Relaxed structures: Sc3Pd2Cu

In Sc3Pd2Cu, every Cu atom was replaced by Ni, Ag or Au. Each began in the structure of Sc3Pd2Cu, and the atoms and the lattice relaxed within its symmetry.

Sc3Pd2Cu (P4/mmm), relaxed in LDA (VASP):
{"group": "P4/mmm", "cell": {"a": 3.229, "c": 9.561}, "sites": [["Cu", "1d", 0.5, 0.5, 0.5], ["Pd", "2h", 0.5, 0.5, 0.1669], ["Sc", "1a", 0, 0, 0], ["Sc", "2g", 0, 0, 0.3373]]}

Sc3Pd2Cu (P4/mmm), relaxed in SG4 (VASP):
{"group": "P4/mmm", "cell": {"a": 3.268, "c": 9.695}, "sites": [["Cu", "1d", 0.5, 0.5, 0.5], ["Pd", "2h", 0.5, 0.5, 0.1666], ["Sc", "1a", 0, 0, 0], ["Sc", "2g", 0, 0, 0.3367]]}

Sc3Pd2Cu (P4/mmm), relaxed in r2SCAN+rVV10 (our DFT code):
{"group": "P4/mmm", "cell": {"a": 3.276, "c": 9.717}, "sites": [["Cu", "1d", 0.5, 0.5, 0.5], ["Pd", "2h", 0.5, 0.5, 0.1668], ["Sc", "1a", 0, 0, 0], ["Sc", "2g", 0, 0, 0.3374]]}

Sc3Pd2Cu (P4/mmm), relaxed in HSE06 (our DFT code):
{"group": "P4/mmm", "cell": {"a": 3.289, "c": 9.885}, "sites": [["Cu", "1d", 0.5, 0.5, 0.5], ["Pd", "2h", 0.5, 0.5, 0.1659], ["Sc", "1a", 0, 0, 0], ["Sc", "2g", 0, 0, 0.3338]]}

Sc3Pd2Cu (P4/mmm), relaxed in HSE03 (our DFT code):
{"group": "P4/mmm", "cell": {"a": 3.293, "c": 9.873}, "sites": [["Cu", "1d", 0.5, 0.5, 0.5], ["Pd", "2h", 0.5, 0.5, 0.166], ["Sc", "1a", 0, 0, 0], ["Sc", "2g", 0, 0, 0.3342]]}

Sc3Pd2Ni (P4/mmm), relaxed in LDA (VASP):
{"group": "P4/mmm", "cell": {"a": 3.16, "c": 9.719}, "sites": [["Ni", "1d", 0.5, 0.5, 0.5], ["Pd", "2h", 0.5, 0.5, 0.1703], ["Sc", "1a", 0, 0, 0], ["Sc", "2g", 0, 0, 0.3449]]}

Sc3Pd2Ni (P4/mmm), relaxed in SG4 (VASP):
{"group": "P4/mmm", "cell": {"a": 3.203, "c": 9.825}, "sites": [["Ni", "1d", 0.5, 0.5, 0.5], ["Pd", "2h", 0.5, 0.5, 0.17], ["Sc", "1a", 0, 0, 0], ["Sc", "2g", 0, 0, 0.3439]]}

Sc3Pd2Ni (P4/mmm), relaxed in HSE03 (our DFT code):
{"group": "P4/mmm", "cell": {"a": 3.236, "c": 9.878}, "sites": [["Ni", "1d", 0.5, 0.5, 0.5], ["Pd", "2h", 0.5, 0.5, 0.1698], ["Sc", "1a", 0, 0, 0], ["Sc", "2g", 0, 0, 0.3455]]}

Sc3Pd2Ag (P4/mmm), relaxed in LDA (VASP):
{"group": "P4/mmm", "cell": {"a": 3.261, "c": 9.869}, "sites": [["Ag", "1d", 0.5, 0.5, 0.5], ["Pd", "2h", 0.5, 0.5, 0.1618], ["Sc", "1a", 0, 0, 0], ["Sc", "2g", 0, 0, 0.3218]]}

Sc3Pd2Ag (P4/mmm), relaxed in SG4 (VASP):
{"group": "P4/mmm", "cell": {"a": 3.302, "c": 9.994}, "sites": [["Ag", "1d", 0.5, 0.5, 0.5], ["Pd", "2h", 0.5, 0.5, 0.1615], ["Sc", "1a", 0, 0, 0], ["Sc", "2g", 0, 0, 0.3214]]}

Sc3Pd2Ag (P4/mmm), relaxed in HSE06 (our DFT code):
{"group": "P4/mmm", "cell": {"a": 3.338, "c": 10.096}, "sites": [["Ag", "1d", 0.5, 0.5, 0.5], ["Pd", "2h", 0.5, 0.5, 0.1613], ["Sc", "1a", 0, 0, 0], ["Sc", "2g", 0, 0, 0.3201]]}

Sc3Pd2Ag (P4/mmm), relaxed in HSE03 (our DFT code):
{"group": "P4/mmm", "cell": {"a": 3.34, "c": 10.099}, "sites": [["Ag", "1d", 0.5, 0.5, 0.5], ["Pd", "2h", 0.5, 0.5, 0.1614], ["Sc", "1a", 0, 0, 0], ["Sc", "2g", 0, 0, 0.3201]]}

Sc3Pd2Au (P4/mmm), relaxed in r2SCAN (our DFT code):
{"group": "P4/mmm", "cell": {"a": 3.328, "c": 9.959}, "sites": [["Au", "1d", 0.5, 0.5, 0.5], ["Pd", "2h", 0.5, 0.5, 0.1631], ["Sc", "1a", 0, 0, 0], ["Sc", "2g", 0, 0, 0.3262]]}

Sc3Pd2Au (P4/mmm), relaxed in PBEsol (our DFT code):
{"group": "P4/mmm", "cell": {"a": 3.3, "c": 9.883}, "sites": [["Au", "1d", 0.5, 0.5, 0.5], ["Pd", "2h", 0.5, 0.5, 0.1628], ["Sc", "1a", 0, 0, 0], ["Sc", "2g", 0, 0, 0.3259]]}

Sc3Pd2Au (P4/mmm), relaxed in LDA (VASP):
{"group": "P4/mmm", "cell": {"a": 3.265, "c": 9.802}, "sites": [["Au", "1d", 0.5, 0.5, 0.5], ["Pd", "2h", 0.5, 0.5, 0.1625], ["Sc", "1a", 0, 0, 0], ["Sc", "2g", 0, 0, 0.3254]]}

Sc3Pd2Au (P4/mmm), relaxed in SG4 (VASP):
{"group": "P4/mmm", "cell": {"a": 3.305, "c": 9.889}, "sites": [["Au", "1d", 0.5, 0.5, 0.5], ["Pd", "2h", 0.5, 0.5, 0.1631], ["Sc", "1a", 0, 0, 0], ["Sc", "2g", 0, 0, 0.3264]]}

Sc3Pd2Au (P4/mmm), relaxed in r2SCAN+rVV10 (our DFT code):
{"group": "P4/mmm", "cell": {"a": 3.315, "c": 9.919}, "sites": [["Au", "1d", 0.5, 0.5, 0.5], ["Pd", "2h", 0.5, 0.5, 0.1632], ["Sc", "1a", 0, 0, 0], ["Sc", "2g", 0, 0, 0.3263]]}

Sc3Pd2Au (P4/mmm), relaxed in HSE06 (our DFT code):
{"group": "P4/mmm", "cell": {"a": 3.336, "c": 9.981}, "sites": [["Au", "1d", 0.5, 0.5, 0.5], ["Pd", "2h", 0.5, 0.5, 0.164], ["Sc", "1a", 0, 0, 0], ["Sc", "2g", 0, 0, 0.3251]]}

Sc3Pd2Au (P4/mmm), relaxed in HSE03 (our DFT code):
{"group": "P4/mmm", "cell": {"a": 3.337, "c": 9.992}, "sites": [["Au", "1d", 0.5, 0.5, 0.5], ["Pd", "2h", 0.5, 0.5, 0.1638], ["Sc", "1a", 0, 0, 0], ["Sc", "2g", 0, 0, 0.325]]}

Sc3Pd2Au (P4/mmm), held on the lattice of Sc3Pd2Cu, relaxed in r2SCAN (our DFT code):
{"group": "P4/mmm", "cell": {"a": 3.288, "c": 9.754}, "sites": [["Au", "1d", 0.5, 0.5, 0.5], ["Pd", "2h", 0.5, 0.5, 0.1633], ["Sc", "1a", 0, 0, 0], ["Sc", "2g", 0, 0, 0.3266]]}

Sc3Pd2Au (P4/mmm), held on the lattice of Sc3Pd2Cu, relaxed in PBEsol (our DFT code):
{"group": "P4/mmm", "cell": {"a": 3.262, "c": 9.668}, "sites": [["Au", "1d", 0.5, 0.5, 0.5], ["Pd", "2h", 0.5, 0.5, 0.1631], ["Sc", "1a", 0, 0, 0], ["Sc", "2g", 0, 0, 0.3263]]}

Sc3Pd2Au (P4/mmm), held on the lattice of Sc3Pd2Cu, relaxed in LDA (VASP):
{"group": "P4/mmm", "cell": {"a": 3.229, "c": 9.563}, "sites": [["Au", "1d", 0.5, 0.5, 0.5], ["Pd", "2h", 0.5, 0.5, 0.1628], ["Sc", "1a", 0, 0, 0], ["Sc", "2g", 0, 0, 0.3259]]}

Sc3Pd2Au (P4/mmm), held on the lattice of Sc3Pd2Cu, relaxed in SG4 (VASP):
{"group": "P4/mmm", "cell": {"a": 3.268, "c": 9.695}, "sites": [["Au", "1d", 0.5, 0.5, 0.5], ["Pd", "2h", 0.5, 0.5, 0.1633], ["Sc", "1a", 0, 0, 0], ["Sc", "2g", 0, 0, 0.3267]]}

Sc3Pd2Au (P4/mmm), held on the lattice of Sc3Pd2Cu, relaxed in r2SCAN+rVV10 (our DFT code):
{"group": "P4/mmm", "cell": {"a": 3.275, "c": 9.719}, "sites": [["Au", "1d", 0.5, 0.5, 0.5], ["Pd", "2h", 0.5, 0.5, 0.1634], ["Sc", "1a", 0, 0, 0], ["Sc", "2g", 0, 0, 0.3266]]}

Sc3Pd2Au (P4/mmm), held on the lattice of Sc3Pd2Cu, relaxed in HSE06 (our DFT code):
{"group": "P4/mmm", "cell": {"a": 3.289, "c": 9.885}, "sites": [["Au", "1d", 0.5, 0.5, 0.5], ["Pd", "2h", 0.5, 0.5, 0.1638], ["Sc", "1a", 0, 0, 0], ["Sc", "2g", 0, 0, 0.3252]]}

Sc3Pd2Au (P4/mmm), held on the lattice of Sc3Pd2Cu, relaxed in HSE03 (our DFT code):
{"group": "P4/mmm", "cell": {"a": 3.294, "c": 9.87}, "sites": [["Au", "1d", 0.5, 0.5, 0.5], ["Pd", "2h", 0.5, 0.5, 0.1638], ["Sc", "1a", 0, 0, 0], ["Sc", "2g", 0, 0, 0.3252]]}
